Relaxed structures: CdHgSSe

The amount of Al in CdHgSSe was varied, by putting it in place of one Hg atom (next to 1 S and 3 Se) in cells of 32 and 16 atoms. In each cell the atoms and the lattice relaxed.

CdHgSSe (P3m1), relaxed in r2SCAN (our DFT code):
{"group": "P3m1", "cell": {"a": 4.266, "c": 13.927}, "sites": [["Cd", "1a", 0, 0, 0.5058], ["Cd", "1b", "1/3", "2/3", 0.7432], ["Hg", "1a", 0, 0, 0.005], ["Hg", "1b", "1/3", "2/3", 0.2461], ["S", "1a", 0, 0, 0.1892], ["S", "1a", 0, 0, 0.6889], ["Se", "1b", "1/3", "2/3", 0.4389], ["Se", "1b", "1/3", "2/3", 0.9346]]}

CdHgSSe (P3m1), relaxed in SG4 (VASP):
{"group": "P3m1", "cell": {"a": 4.237, "c": 13.823}, "sites": [["Cd", "1a", 0, 0, 0.5062], ["Cd", "1b", "1/3", "2/3", 0.7427], ["Hg", "1a", 0, 0, 0.0052], ["Hg", "1b", "1/3", "2/3", 0.2457], ["S", "1a", 0, 0, 0.1892], ["S", "1a", 0, 0, 0.6894], ["Se", "1b", "1/3", "2/3", 0.4386], ["Se", "1b", "1/3", "2/3", 0.9347]]}

CdHgSSe (P3m1), relaxed in PBEsol+D3(BJ) (Quantum ESPRESSO):
{"group": "P3m1", "cell": {"a": 4.188, "c": 13.706}, "sites": [["Cd", "1a", 0, 0, 0.5064], ["Cd", "1b", "1/3", "2/3", 0.7429], ["Hg", "1a", 0, 0, 0.0057], ["Hg", "1b", "1/3", "2/3", 0.2458], ["S", "1a", 0, 0, 0.1892], ["S", "1a", 0, 0, 0.6893], ["Se", "1b", "1/3", "2/3", 0.4382], ["Se", "1b", "1/3", "2/3", 0.9342]]}

CdHgSSe (P3m1), relaxed in r2SCAN+D3(BJ)-ATM (our DFT code):
{"group": "P3m1", "cell": {"a": 4.247, "c": 13.874}, "sites": [["Cd", "1a", 0, 0, 0.5059], ["Cd", "1b", "1/3", "2/3", 0.7431], ["Hg", "1a", 0, 0, 0.0052], ["Hg", "1b", "1/3", "2/3", 0.2461], ["S", "1a", 0, 0, 0.1893], ["S", "1a", 0, 0, 0.689], ["Se", "1b", "1/3", "2/3", 0.4388], ["Se", "1b", "1/3", "2/3", 0.9345]]}

CdHgSSe (P3m1), relaxed in HSE06 (our DFT code):
{"group": "P3m1", "cell": {"a": 4.268, "c": 13.924}, "sites": [["Cd", "1a", 0, 0, 0.5054], ["Cd", "1b", "1/3", "2/3", 0.7437], ["Hg", "1a", 0, 0, 0.0048], ["Hg", "1b", "1/3", "2/3", 0.2459], ["S", "1a", 0, 0, 0.1892], ["S", "1a", 0, 0, 0.6889], ["Se", "1b", "1/3", "2/3", 0.4384], ["Se", "1b", "1/3", "2/3", 0.9356]]}

Al substituting for Hg (next to 1 S and 3 Se) in CdHgSSe (P3m1), 12.5% Al, relaxed in r2SCAN (our DFT code):
{"group": "P3m1", "cell": {"a": 8.508, "c": 13.922}, "sites": [["Al", "1a", 0, 0, 0.0022], ["Cd", "1a", 0, 0, 0.5054], ["Cd", "1c", "2/3", "1/3", 0.7312], ["Cd", "3d", 0.0079, 0.5039, 0.5063], ["Cd", "3d", 0.1645, 0.329, 0.7472], ["Hg", "1c", "2/3", "1/3", 0.2577], ["Hg", "3d", 0.1675, 0.335, 0.2411], ["Hg", "3d", 0.5072, 0.0144, 0.0089], ["S", "1a", 0, 0, 0.166], ["S", "1a", 0, 0, 0.6884], ["S", "3d", 0.0064, 0.5032, 0.6909], ["S", "3d", 0.5025, 0.005, 0.19], ["Se", "1c", "2/3", "1/3", 0.4488], ["Se", "1c", "2/3", "1/3", 0.9238], ["Se", "3d", 0.1551, 0.3103, 0.9416], ["Se", "3d", 0.1655, 0.331, 0.435]]}

Al substituting for Hg (next to 1 S and 3 Se) in CdHgSSe (P3m1), 12.5% Al, relaxed in PBEsol (our DFT code):
{"group": "P3m1", "cell": {"a": 8.439, "c": 13.78}, "sites": [["Al", "1a", 0, 0, 0.0032], ["Cd", "1a", 0, 0, 0.5054], ["Cd", "1c", "2/3", "1/3", 0.7322], ["Cd", "3d", 0.007, 0.5035, 0.5064], ["Cd", "3d", 0.1646, 0.3292, 0.7466], ["Hg", "1c", "2/3", "1/3", 0.2554], ["Hg", "3d", 0.1675, 0.3349, 0.241], ["Hg", "3d", 0.5061, 0.0123, 0.0082], ["S", "1a", 0, 0, 0.1694], ["S", "1a", 0, 0, 0.6887], ["S", "3d", 0.0059, 0.5029, 0.6911], ["S", "3d", 0.5022, 0.0045, 0.1903], ["Se", "1c", "2/3", "1/3", 0.4472], ["Se", "1c", "2/3", "1/3", 0.9251], ["Se", "3d", 0.1563, 0.3126, 0.9416], ["Se", "3d", 0.1656, 0.3312, 0.4349]]}

Al substituting for Hg (next to 1 S and 3 Se) in CdHgSSe (P3m1), 12.5% Al, relaxed in SG4 (VASP):
{"group": "P3m1", "cell": {"a": 8.46, "c": 13.762}, "sites": [["Al", "1a", 0, 0, 0.0031], ["Cd", "1a", 0, 0, 0.5055], ["Cd", "1c", "2/3", "1/3", 0.7301], ["Cd", "3d", 0.0084, 0.5042, 0.5062], ["Cd", "3d", 0.1645, 0.329, 0.7471], ["Hg", "1c", "2/3", "1/3", 0.2568], ["Hg", "3d", 0.1676, 0.3352, 0.2393], ["Hg", "3d", 0.5068, 0.0135, 0.0082], ["S", "1a", 0, 0, 0.1691], ["S", "1a", 0, 0, 0.6892], ["S", "3d", 0.0065, 0.5033, 0.6914], ["S", "3d", 0.5027, 0.0053, 0.1909], ["Se", "1c", "2/3", "1/3", 0.4489], ["Se", "1c", "2/3", "1/3", 0.9241], ["Se", "3d", 0.1561, 0.3123, 0.9426], ["Se", "3d", 0.1654, 0.3308, 0.4343]]}

Al substituting for Hg (next to 1 S and 3 Se) in CdHgSSe (P3m1), 12.5% Al, relaxed in r2SCAN+D3(BJ)-ATM (our DFT code):
{"group": "P3m1", "cell": {"a": 8.472, "c": 13.859}, "sites": [["Al", "1a", 0, 0, 0.0021], ["Cd", "1a", 0, 0, 0.5057], ["Cd", "1c", "2/3", "1/3", 0.7302], ["Cd", "3d", 0.0087, 0.5044, 0.5063], ["Cd", "3d", 0.1645, 0.3291, 0.7475], ["Hg", "1c", "2/3", "1/3", 0.2586], ["Hg", "3d", 0.1673, 0.3347, 0.2405], ["Hg", "3d", 0.5073, 0.0147, 0.0088], ["S", "1a", 0, 0, 0.1663], ["S", "1a", 0, 0, 0.6886], ["S", "3d", 0.0068, 0.5034, 0.691], ["S", "3d", 0.5027, 0.0055, 0.1903], ["Se", "1c", "2/3", "1/3", 0.4497], ["Se", "1c", "2/3", "1/3", 0.9231], ["Se", "3d", 0.1554, 0.3107, 0.9418], ["Se", "3d", 0.1653, 0.3307, 0.4345]]}

Al substituting for Hg (next to 1 S and 3 Se) in CdHgSSe (P3m1), 12.5% Al, relaxed in HSE06 (our DFT code):
{"group": "P3m1", "cell": {"a": 8.523, "c": 13.896}, "sites": [["Al", "1a", 0, 0, 0.0034], ["Cd", "1a", 0, 0, 0.5043], ["Cd", "1c", "2/3", "1/3", 0.7346], ["Cd", "3d", 0.0057, 0.5028, 0.5059], ["Cd", "3d", 0.1646, 0.3291, 0.7466], ["Hg", "1c", "2/3", "1/3", 0.2539], ["Hg", "3d", 0.1679, 0.3358, 0.241], ["Hg", "3d", 0.5057, 0.0113, 0.0083], ["S", "1a", 0, 0, 0.1676], ["S", "1a", 0, 0, 0.6883], ["S", "3d", 0.0052, 0.5026, 0.6913], ["S", "3d", 0.5019, 0.0038, 0.1898], ["Se", "1c", "2/3", "1/3", 0.4462], ["Se", "1c", "2/3", "1/3", 0.9275], ["Se", "3d", 0.1551, 0.3103, 0.9421], ["Se", "3d", 0.1659, 0.3317, 0.4354]]}

Al substituting for Hg (next to 1 S and 3 Se) in CdHgSSe (P3m1), 25% Al, relaxed in r2SCAN (our DFT code):
16
Lattice="4.2658 0 0 -2.1329 3.6943 0 0 0 27.4609" pbc="T T T"
Hg 2.133 1.231 0.084
S 2.133 1.231 2.666
Hg 0 0 3.403
Se 0 0 6.141
Cd 2.133 1.231 7.033
S 2.133 1.231 9.633
Cd 0 0 10.297
Se 0 0 13.063
Al 2.133 1.231 13.769
S 2.133 1.231 16.007
Hg 0 0 16.968
Se 0 0 19.617
Cd 2.133 1.231 20.591
S 2.133 1.231 23.127
Cd 0 0 23.905
Se 0 0 26.567

Al substituting for Hg (next to 1 S and 3 Se) in CdHgSSe (P3m1), 25% Al, relaxed in PBEsol (our DFT code):
16
Lattice="4.2339 0 0 -2.1169 3.6666 0 0 0 27.1603" pbc="T T T"
Hg 2.117 1.222 0.078
S 2.117 1.222 2.634
Hg 0 0 3.365
Se 0 0 6.072
Cd 2.117 1.222 6.966
S 2.117 1.222 9.537
Cd 0 0 10.189
Se 0 0 12.925
Al 2.117 1.222 13.619
S 2.117 1.222 15.872
Hg 0 0 16.762
Se 0 0 19.392
Cd 2.117 1.222 20.355
S 2.117 1.222 22.869
Cd 0 0 23.63
Se 0 0 26.271

Al substituting for Hg (next to 1 S and 3 Se) in CdHgSSe (P3m1), 25% Al, relaxed in SG4 (VASP):
16
Lattice="4.2416 0 0 -2.1208 3.6733 0 0 0 27.1448" pbc="T T T"
Hg 2.121 1.224 0.078
S 2.121 1.224 2.638
Hg 0 0 3.364
Se 0 0 6.077
Cd 2.121 1.224 6.973
S 2.121 1.224 9.547
Cd 0 0 10.192
Se 0 0 12.928
Al 2.121 1.224 13.607
S 2.121 1.224 15.855
Hg 0 0 16.734
Se 0 0 19.369
Cd 2.121 1.224 20.336
S 2.121 1.224 22.853
Cd 0 0 23.611
Se 0 0 26.257

Al substituting for Hg (next to 1 S and 3 Se) in CdHgSSe (P3m1), 25% Al, relaxed in PBEsol+D3(BJ) (Quantum ESPRESSO):
16
Lattice="4.1968 0 0 -2.0984 3.6345 0 0 0 26.8934" pbc="T T T"
Hg 2.098 1.212 0.086
S 2.098 1.212 2.618
Hg 0 0 3.335
Se 0 0 6.013
Cd 2.098 1.212 6.906
S 2.098 1.212 9.453
Cd 0 0 10.095
Se 0 0 12.797
Al 2.098 1.212 13.47
S 2.098 1.212 15.711
Hg 0 0 16.585
Se 0 0 19.192
Cd 2.098 1.212 20.152
S 2.098 1.212 22.646
Cd 0 0 23.396
Se 0 0 26.013

Al substituting for Hg (next to 1 S and 3 Se) in CdHgSSe (P3m1), 25% Al, relaxed in r2SCAN+D3(BJ)-ATM (our DFT code):
16
Lattice="4.2485 0 0 -2.1242 3.6793 0 0 0 27.338" pbc="T T T"
Hg 2.124 1.226 0.087
S 2.124 1.226 2.657
Hg 0 0 3.39
Se 0 0 6.116
Cd 2.124 1.226 7.007
S 2.124 1.226 9.594
Cd 0 0 10.253
Se 0 0 13.003
Al 2.124 1.226 13.701
S 2.124 1.226 15.935
Hg 0 0 16.887
Se 0 0 19.525
Cd 2.124 1.226 20.497
S 2.124 1.226 23.023
Cd 0 0 23.796
Se 0 0 26.446

Al substituting for Hg (next to 1 S and 3 Se) in CdHgSSe (P3m1), 25% Al, relaxed in HSE06 (VASP):
16
Lattice="4.2584 0 0 -2.1292 3.6879 0 0 0 27.6172" pbc="T T T"
Hg 2.129 1.229 0.086
S 2.129 1.229 2.666
Hg 0 0 3.426
Se 0 0 6.155
Cd 2.129 1.229 7.066
S 2.129 1.229 9.672
Cd 0 0 10.37
Se 0 0 13.136
Al 2.129 1.229 13.846
S 2.129 1.229 16.083
Hg 0 0 17.078
Se 0 0 19.732
Cd 2.129 1.229 20.719
S 2.129 1.229 23.263
Cd 0 0 24.058
Se 0 0 26.725
